Computed properties of SrCa3Se8 (P2)

SrCa3Se8 was modelled from SrSe2 (C2/c) by replacing 75% of the Sr by Ca in an ordered pattern.

How was it computed?
The geometry is from HSE06 (our DFT code, 420 eV cutoff) under symmetry constraints. Values from r2SCAN (our DFT code) and the machine-learned potential PET-OMat-S follow a separate relaxation.

Computing times, on virtual CPUs of a shared AMD EPYC server
Method | k-points | One run
HSE06 (our DFT code) | 5×3×3 | 76 s on 4 CPUs
r2SCAN (our DFT code) | 5×3×3 | 1.9 min on 1 CPU
SCAN (VASP) | 5×3×3 | not given
OFR2 (VASP) | 5×3×3 | not given
PBE0 (VASP) | 3×2×2 | not given
PET-OMat-S | n/a | under 1 s on 1 CPU
One run is the wall time to compute the 12-atom cell from scratch, at fixed geometry with those k-points, plus any analysis of its bands, orbitals and charges, which differs between methods.

Where are the atoms?
data_SrCa3Se8
_symmetry_space_group_name_H-M 'P2'
_symmetry_Int_Tables_number 3
_cell_length_a 8.57
_cell_length_b 4.597
_cell_length_c 9.031
_cell_angle_alpha 90
_cell_angle_beta 114.86
_cell_angle_gamma 90
loop_
_atom_site_label
_atom_site_fract_x
_atom_site_fract_y
_atom_site_fract_z
Se1 0.6238 0.8762 0.3439
Se2 0.1296 0.3814 0.8352
Se3 0.1243 0.13 0.3508
Se4 0.3784 0.6101 0.1558
Ca1 0 0.6401 0.5
Ca2 0.5 0.1176 0
Ca3 0.5 0.3701 0.5
Sr1 0 0.8768 0

What is known of its stability?
At 0 K, PBEsol in our DFT code finds no imaginary vibration at the zone centre. Its HSE06 energy of mixing from SrSe2 and CaSe2 in the C2/c structure is +4 meV/atom.

What does the calculation predict?
Property | HSE06 | r2SCAN | PET-OMat-S
Band gap (eV) | 1.35 | 0.73 | n/a
Formation energy (eV/atom) | −1.396 | −1.469 | −1.257
Volume per atom (Å³) | 26.90 | 26.79 | 27.45
Bulk modulus (GPa) | n/a | n/a | 35

In HSE06 the gap is nearly direct in this ordered cell. PBE0 typically makes a semiconductor's gap 0.5 eV too wide. The hybrid PBE0 in the program VASP disagrees on the band gap, giving 2.02 eV. Local-orbital AM05 in the program SIESTA disagrees on the band gap, giving 0.25 eV.